Computed properties of MgRh2Bi4 (R-3m)

The starting structure is a calculated one from the Alexandria database (agm006037008).

How was it computed?
r2SCAN: meta-GGA DFT (our DFT code), gave the structure
PBEsol: plane-wave DFT (our DFT code), relaxed for itself
MACE-MPA-0: machine-learned potential, relaxed for itself

Computing times, on virtual CPUs of a shared AMD EPYC server
Method | k-points | One run
r2SCAN (our DFT code) | 9×9×9 | 1.9 min on 1 CPU
r2SCAN (VASP) | 9×9×9 | not given
PBEsol (our DFT code) | 9×9×9 | 50 s on 1 CPU
HSE06 (our DFT code) | 9×9×9 | 2 min on 16 CPUs
HISS (our DFT code) | 9×9×9 | 1.9 min on 16 CPUs
MACE-MPA-0 | n/a | under 1 s on 1 CPU
One run is the wall time to compute the 7-atom cell from scratch, at fixed geometry with those k-points, plus any analysis of its bands, orbitals and charges, which differs between methods.

The density of states is a broadened average over interpolated bands, and can be 20% or more from the value at the Fermi level itself.

What does the calculation predict?
Formation energy (eV/atom): r2SCAN gives −0.209, PBEsol gives −0.210, MACE-MPA-0 gives −0.230
Volume per atom (Å³): r2SCAN gives 24.44, PBEsol gives 23.95, MACE-MPA-0 gives 25.08
Bulk modulus (GPa): PBEsol gives 78, MACE-MPA-0 gives 49
Density of states at E_F (states/eV per atom): r2SCAN gives 0.46, PBEsol gives 0.48
Shear modulus (GPa): PBEsol gives 23, MACE-MPA-0 gives 21
Debye temperature from elasticity (K): PBEsol gives 172, MACE-MPA-0 gives 164
Highest phonon at Γ (cm⁻¹): PBEsol gives 268, MACE-MPA-0 gives 215

It has no band gap in r2SCAN, and the states at the Fermi level are mainly Bi p and Rh d. It has none in HSE06 or HISS either.

What is known of its stability?
At 0 K, PBEsol finds no imaginary vibration at the zone centre.

Where are the atoms?
The crystal is trigonal, R-3m (No. 166, hexagonal axes), with a = 4.524 Å, c = 28.967 Å. Its sites are Mg 3a (0, 0, 0); Rh 6c (0, 0, 0.0945); Bi 6c (0, 0, 0.2030), 6c (0, 0, 0.3885).